Relaxed structures: Pb4SSe2Te

Biaxial strain was applied to Pb4SSe2Te in the (001) plane. Positive strain is tensile. The atoms and the rest of the lattice relaxed, so that the only stress is the imposed one.

Pb4SSe2Te (P4/mmm), relaxed in AM05 (VASP):
{"group": "P4/mmm", "cell": {"a": 4.368, "c": 12.328}, "sites": [["Pb", "1c", 0.5, 0.5, 0], ["Pb", "1d", 0.5, 0.5, 0.5], ["Pb", "2g", 0, 0, 0.2626], ["S", "1b", 0, 0, 0.5], ["Se", "2h", 0.5, 0.5, 0.2533], ["Te", "1a", 0, 0, 0]]}

Pb4SSe2Te (P4/mmm), -1% biaxial strain in the (001) plane, relaxed in r2SCAN (our DFT code):
{"group": "P4/mmm", "cell": {"a": 4.366, "c": 12.459}, "sites": [["Pb", "1c", 0.5, 0.5, 0], ["Pb", "1d", 0.5, 0.5, 0.5], ["Pb", "2g", 0, 0, 0.2626], ["S", "1b", 0, 0, 0.5], ["Se", "2h", 0.5, 0.5, 0.2537], ["Te", "1a", 0, 0, 0]]}

Pb4SSe2Te (P4/mmm), -1% biaxial strain in the (001) plane, relaxed in PBEsol (our DFT code):
{"group": "P4/mmm", "cell": {"a": 4.306, "c": 12.3}, "sites": [["Pb", "1c", 0.5, 0.5, 0], ["Pb", "1d", 0.5, 0.5, 0.5], ["Pb", "2g", 0, 0, 0.2629], ["S", "1b", 0, 0, 0.5], ["Se", "2h", 0.5, 0.5, 0.2527], ["Te", "1a", 0, 0, 0]]}

Pb4SSe2Te (P4/mmm), -1% biaxial strain in the (001) plane, relaxed in AM05 (VASP):
{"group": "P4/mmm", "cell": {"a": 4.324, "c": 12.344}, "sites": [["Pb", "1c", 0.5, 0.5, 0], ["Pb", "1d", 0.5, 0.5, 0.5], ["Pb", "2g", 0, 0, 0.2627], ["S", "1b", 0, 0, 0.5], ["Se", "2h", 0.5, 0.5, 0.253], ["Te", "1a", 0, 0, 0]]}

Pb4SSe2Te (P4/mmm), -1% biaxial strain in the (001) plane, relaxed in LDA (CP2K):
{"group": "P4/mmm", "cell": {"a": 4.239, "c": 12.112}, "sites": [["Pb", "1c", 0.5, 0.5, 0], ["Pb", "1d", 0.5, 0.5, 0.5], ["Pb", "2g", 0, 0, 0.2629], ["S", "1b", 0, 0, 0.5], ["Se", "2h", 0.5, 0.5, 0.2526], ["Te", "1a", 0, 0, 0]]}

Pb4SSe2Te (P4/mmm), -0.5% biaxial strain in the (001) plane, relaxed in r2SCAN (our DFT code):
{"group": "P4/mmm", "cell": {"a": 4.388, "c": 12.449}, "sites": [["Pb", "1c", 0.5, 0.5, 0], ["Pb", "1d", 0.5, 0.5, 0.5], ["Pb", "2g", 0, 0, 0.2627], ["S", "1b", 0, 0, 0.5], ["Se", "2h", 0.5, 0.5, 0.2538], ["Te", "1a", 0, 0, 0]]}

Pb4SSe2Te (P4/mmm), -0.5% biaxial strain in the (001) plane, relaxed in PBEsol (our DFT code):
{"group": "P4/mmm", "cell": {"a": 4.328, "c": 12.292}, "sites": [["Pb", "1c", 0.5, 0.5, 0], ["Pb", "1d", 0.5, 0.5, 0.5], ["Pb", "2g", 0, 0, 0.263], ["S", "1b", 0, 0, 0.5], ["Se", "2h", 0.5, 0.5, 0.2527], ["Te", "1a", 0, 0, 0]]}

Pb4SSe2Te (P4/mmm), -0.5% biaxial strain in the (001) plane, relaxed in AM05 (VASP):
{"group": "P4/mmm", "cell": {"a": 4.346, "c": 12.336}, "sites": [["Pb", "1c", 0.5, 0.5, 0], ["Pb", "1d", 0.5, 0.5, 0.5], ["Pb", "2g", 0, 0, 0.2626], ["S", "1b", 0, 0, 0.5], ["Se", "2h", 0.5, 0.5, 0.2531], ["Te", "1a", 0, 0, 0]]}

Pb4SSe2Te (P4/mmm), -0.5% biaxial strain in the (001) plane, relaxed in LDA (CP2K):
{"group": "P4/mmm", "cell": {"a": 4.261, "c": 12.105}, "sites": [["Pb", "1c", 0.5, 0.5, 0], ["Pb", "1d", 0.5, 0.5, 0.5], ["Pb", "2g", 0, 0, 0.263], ["S", "1b", 0, 0, 0.5], ["Se", "2h", 0.5, 0.5, 0.2527], ["Te", "1a", 0, 0, 0]]}

Pb4SSe2Te (P4/mmm), +0.5% biaxial strain in the (001) plane, relaxed in r2SCAN (our DFT code):
{"group": "P4/mmm", "cell": {"a": 4.432, "c": 12.428}, "sites": [["Pb", "1c", 0.5, 0.5, 0], ["Pb", "1d", 0.5, 0.5, 0.5], ["Pb", "2g", 0, 0, 0.2629], ["S", "1b", 0, 0, 0.5], ["Se", "2h", 0.5, 0.5, 0.254], ["Te", "1a", 0, 0, 0]]}

Pb4SSe2Te (P4/mmm), +0.5% biaxial strain in the (001) plane, relaxed in PBEsol (our DFT code):
{"group": "P4/mmm", "cell": {"a": 4.371, "c": 12.278}, "sites": [["Pb", "1c", 0.5, 0.5, 0], ["Pb", "1d", 0.5, 0.5, 0.5], ["Pb", "2g", 0, 0, 0.2627], ["S", "1b", 0, 0, 0.5], ["Se", "2h", 0.5, 0.5, 0.2531], ["Te", "1a", 0, 0, 0]]}

Pb4SSe2Te (P4/mmm), +0.5% biaxial strain in the (001) plane, relaxed in AM05 (VASP):
{"group": "P4/mmm", "cell": {"a": 4.39, "c": 12.321}, "sites": [["Pb", "1c", 0.5, 0.5, 0], ["Pb", "1d", 0.5, 0.5, 0.5], ["Pb", "2g", 0, 0, 0.2626], ["S", "1b", 0, 0, 0.5], ["Se", "2h", 0.5, 0.5, 0.2534], ["Te", "1a", 0, 0, 0]]}

Pb4SSe2Te (P4/mmm), +0.5% biaxial strain in the (001) plane, relaxed in LDA (CP2K):
{"group": "P4/mmm", "cell": {"a": 4.303, "c": 12.09}, "sites": [["Pb", "1c", 0.5, 0.5, 0], ["Pb", "1d", 0.5, 0.5, 0.5], ["Pb", "2g", 0, 0, 0.2631], ["S", "1b", 0, 0, 0.5], ["Se", "2h", 0.5, 0.5, 0.2529], ["Te", "1a", 0, 0, 0]]}

Pb4SSe2Te (P4/mmm), +1% biaxial strain in the (001) plane, relaxed in r2SCAN (our DFT code):
{"group": "P4/mmm", "cell": {"a": 4.455, "c": 12.418}, "sites": [["Pb", "1c", 0.5, 0.5, 0], ["Pb", "1d", 0.5, 0.5, 0.5], ["Pb", "2g", 0, 0, 0.263], ["S", "1b", 0, 0, 0.5], ["Se", "2h", 0.5, 0.5, 0.254], ["Te", "1a", 0, 0, 0]]}

Pb4SSe2Te (P4/mmm), +1% biaxial strain in the (001) plane, relaxed in PBEsol (our DFT code):
{"group": "P4/mmm", "cell": {"a": 4.393, "c": 12.271}, "sites": [["Pb", "1c", 0.5, 0.5, 0], ["Pb", "1d", 0.5, 0.5, 0.5], ["Pb", "2g", 0, 0, 0.2626], ["S", "1b", 0, 0, 0.5], ["Se", "2h", 0.5, 0.5, 0.2532], ["Te", "1a", 0, 0, 0]]}

Pb4SSe2Te (P4/mmm), +1% biaxial strain in the (001) plane, relaxed in AM05 (VASP):
{"group": "P4/mmm", "cell": {"a": 4.412, "c": 12.313}, "sites": [["Pb", "1c", 0.5, 0.5, 0], ["Pb", "1d", 0.5, 0.5, 0.5], ["Pb", "2g", 0, 0, 0.2627], ["S", "1b", 0, 0, 0.5], ["Se", "2h", 0.5, 0.5, 0.2535], ["Te", "1a", 0, 0, 0]]}

Pb4SSe2Te (P4/mmm), +1% biaxial strain in the (001) plane, relaxed in LDA (CP2K):
{"group": "P4/mmm", "cell": {"a": 4.325, "c": 12.083}, "sites": [["Pb", "1c", 0.5, 0.5, 0], ["Pb", "1d", 0.5, 0.5, 0.5], ["Pb", "2g", 0, 0, 0.2632], ["S", "1b", 0, 0, 0.5], ["Se", "2h", 0.5, 0.5, 0.253], ["Te", "1a", 0, 0, 0]]}

Pb4SSe2Te (P4/mmm), +1% biaxial strain in the (001) plane, other dimensions held, relaxed in r2SCAN (our DFT code):
{"group": "P4/mmm", "cell": {"a": 4.455, "c": 12.438}, "sites": [["Pb", "1c", 0.5, 0.5, 0], ["Pb", "1d", 0.5, 0.5, 0.5], ["Pb", "2g", 0, 0, 0.2631], ["S", "1b", 0, 0, 0.5], ["Se", "2h", 0.5, 0.5, 0.2541], ["Te", "1a", 0, 0, 0]]}

Pb4SSe2Te (P4/mmm), +1% biaxial strain in the (001) plane, other dimensions held, relaxed in PBEsol (our DFT code):
{"group": "P4/mmm", "cell": {"a": 4.393, "c": 12.284}, "sites": [["Pb", "1c", 0.5, 0.5, 0], ["Pb", "1d", 0.5, 0.5, 0.5], ["Pb", "2g", 0, 0, 0.2626], ["S", "1b", 0, 0, 0.5], ["Se", "2h", 0.5, 0.5, 0.2532], ["Te", "1a", 0, 0, 0]]}

Pb4SSe2Te (P4/mmm), +1% biaxial strain in the (001) plane, other dimensions held, relaxed in AM05 (VASP):
{"group": "P4/mmm", "cell": {"a": 4.412, "c": 12.329}, "sites": [["Pb", "1c", 0.5, 0.5, 0], ["Pb", "1d", 0.5, 0.5, 0.5], ["Pb", "2g", 0, 0, 0.2628], ["S", "1b", 0, 0, 0.5], ["Se", "2h", 0.5, 0.5, 0.2535], ["Te", "1a", 0, 0, 0]]}

Pb4SSe2Te (P4/mmm), +1% biaxial strain in the (001) plane, other dimensions held, relaxed in LDA (CP2K):
{"group": "P4/mmm", "cell": {"a": 4.325, "c": 12.097}, "sites": [["Pb", "1c", 0.5, 0.5, 0], ["Pb", "1d", 0.5, 0.5, 0.5], ["Pb", "2g", 0, 0, 0.2632], ["S", "1b", 0, 0, 0.5], ["Se", "2h", 0.5, 0.5, 0.253], ["Te", "1a", 0, 0, 0]]}
